MnFePt3Ni3 (C2/m)

MnFePt3Ni3 was modelled from MnFePd3Ni3 (C2/m; itself made from Ni3Fe by substitution) by replacing Pd by Pt.

Method
Our DFT code relaxed the cell in PBEsol, with our DFT code's soft PAW datasets, plane waves to 420 eV, Gaussian smearing of 0.1 eV. A copy was also relaxed with the hybrid HSE06 (our DFT code) and the machine-learned potential SevenNet-0.

Computing times, on virtual CPUs of a shared AMD EPYC server
Method | k-points | One run
PBEsol (our DFT code) | 9×9×9 | 1.8 min on 2 CPUs
r2SCAN-L (VASP) | 9×9×9 | not given
r2SCAN (our DFT code) | 9×9×9 | 95 s on 2 CPUs
TASK (VASP) | 9×9×9 | not given
HSE06 (our DFT code) | 7×7×7 | 2.1 min on 12 CPUs
SevenNet-0 | n/a | under 1 s on 1 CPU
PBEsol+DMFT (w2dynamics) | 8×8×8 | not given
One run is the wall time to compute the 8-atom cell from scratch, at fixed geometry with those k-points, plus any analysis of its bands, orbitals and charges, which differs between methods. DMFT's k-points and times are for primitive cells, which can have fewer atoms, and one run covers its bands and all the iterations of its loop.

The formation energy's elemental references include antiferromagnetic fcc Mn. HSE06 tends to make a metal's bands too wide and its moments too large, so a GGA is often nearer to measurement. The density of states is a broadened average over interpolated bands, and can be 20% or more from the value at the Fermi level itself. Bulk MnFePt3Ni3 was computed with parallel spins. At its relaxed geometry under PBEsol, the lower of two antiparallel starts ends about 50 meV per magnetic atom higher, and no other order was tried.

Structure
data_MnFePt3Ni3
_symmetry_space_group_name_H-M 'C2/m'
_symmetry_Int_Tables_number 12
_cell_length_a 7.268
_cell_length_b 7.492
_cell_length_c 5.212
_cell_angle_alpha 90
_cell_angle_beta 134.17
_cell_angle_gamma 90
loop_
_atom_site_label
_atom_site_fract_x
_atom_site_fract_y
_atom_site_fract_z
Mn1 0 0.5 0
Fe1 0 0 0
Ni1 0.25 0.25 0.5
Ni2 0 0 0.5
Pt1 0.25 0.25 0
Pt2 0 0.5 0.5

Stability
At 0 K, PBEsol finds no imaginary vibration at the zone centre, though SevenNet-0 finds it unstable, with imaginary vibration at the zone centre (down to 34i cm⁻¹).

Properties
Property | PBEsol | HSE06 | SevenNet-0
Formation energy (eV/atom) | −0.198 | −0.527 | −0.174
Spin moment per atom (μB) | 1.19 | 1.45 | n/a
Volume per atom (Å³) | 12.72 | 13.61 | 13.17
Bulk modulus (GPa) | 229 | 167 | 161
Density of states at E_F (states/eV per atom) | 0.74 | 0.26 | n/a
Shear modulus (GPa) | 108 | 64 | 62

It has no band gap in PBEsol, and the states at the Fermi level are mainly Ni d and Pt d. It has none in HSE06 either. Dynamical mean-field theory (PBEsol+DMFT in w2dynamics; U = 6.6 eV and J = 0.82 eV on Fe d; U = 6 eV and J = 0.76 eV on Mn d; U = 8.5 eV and J = 0.93 eV on Ni d) describes the paramagnet at 600 K. Such results depend on U and J. The paramagnet is a bad metal, in which d electrons of Mn and Fe scatter too strongly to form quasiparticles, so it has no mass enhancement. It has unscreened d moments of up to 3.7 μB.